Computed properties of AgLaZnIn2 (I-4m2)

This crystal was built from MgLaZnIn2 (I-4m2) by replacing Mg by Ag.

How was it computed?
r2SCAN: meta-GGA DFT (our DFT code), gave the structure
PBEsol: plane-wave DFT (our DFT code), relaxed for itself

Computing times, on virtual CPUs of a shared AMD EPYC server
Method | k-points | One run
r2SCAN (our DFT code) | 9×9×9 | 63 s on 1 CPU
PBEsol (our DFT code) | 9×9×9 | 42 s on 1 CPU
r2SCAN+SOC (our DFT code) | 9×9×9 | 2.1 min on 1 CPU
OFR2 (VASP) | 9×9×9 | not given
HSE06 (our DFT code) | 7×7×7 | 70 s on 4 CPUs
HISS+SOC (our DFT code) | 7×7×7 | 2.5 min on 16 CPUs
One run is the wall time to compute the 5-atom cell from scratch, at fixed geometry with those k-points, plus any analysis of its bands, orbitals and charges, which differs between methods.

A machine-learned potential finds that this structure, once disturbed, distorts and gains at least 15 meV per atom. The plasma energy is the unscreened one, from the bands' slopes on the Fermi surface, which was sampled on a fine grid of its own, and not on the k-mesh. It is not the plasmon's energy, which is shifted by transitions between bands. Among metals that have been measured, Drude fits to optical data mostly come within 10% of such values for simple and noble metals. They are up to about 40% lower for transition metals and their compounds, and lower still for strongly correlated ones. The mean over directions is a root mean square. The product ρλ of resistivity and mean free path follows from the Fermi surface alone, which was sampled on a fine grid of its own, and not on the k-mesh. It assumes one mean free path λ for all electrons, and gives neither ρ nor λ by itself. The smaller it is, the less resistivity a thin film's or wire's surfaces add. As a guide to real films it is rough: among metals that have been measured, fits to resistivity against thickness match it for some, and are larger for most, at times tenfold. The mean over directions is a harmonic one.

Where are the atoms?
The crystal is tetragonal (I-4m2). Its primitive cell in fractional coordinates:
a, b, c = 4.595, 4.595, 6.539 Å; α, β, γ = 110.57°, 69.43°, 90°
Ag 0.25 0.25 0.5
Zn 0.75 0.75 0.5
In 0.3779 0.6221 0.2442
In 0.6221 0.3779 0.7558
La 0 0 0

What does the calculation predict?
Formation energy (eV/atom): r2SCAN gives −0.413, PBEsol gives −0.341
Volume per atom (Å³): r2SCAN gives 23.96, PBEsol gives 23.20
Drude plasma energy (mean over directions), in eV: r2SCAN gives 5.14, PBEsol gives 5.04
Resistivity times mean free path, ρλ (mean over directions), in 10⁻¹⁶ Ω m²: r2SCAN gives 15.6, PBEsol gives 15.3

It has no band gap in r2SCAN, and the states at the Fermi level are mainly La d and In p. It has none in HSE06 or HISS+SOC either.

What is known of its stability?
At 0 K, PBEsol finds it unstable, with imaginary vibration at the zone centre (down to 28i cm⁻¹).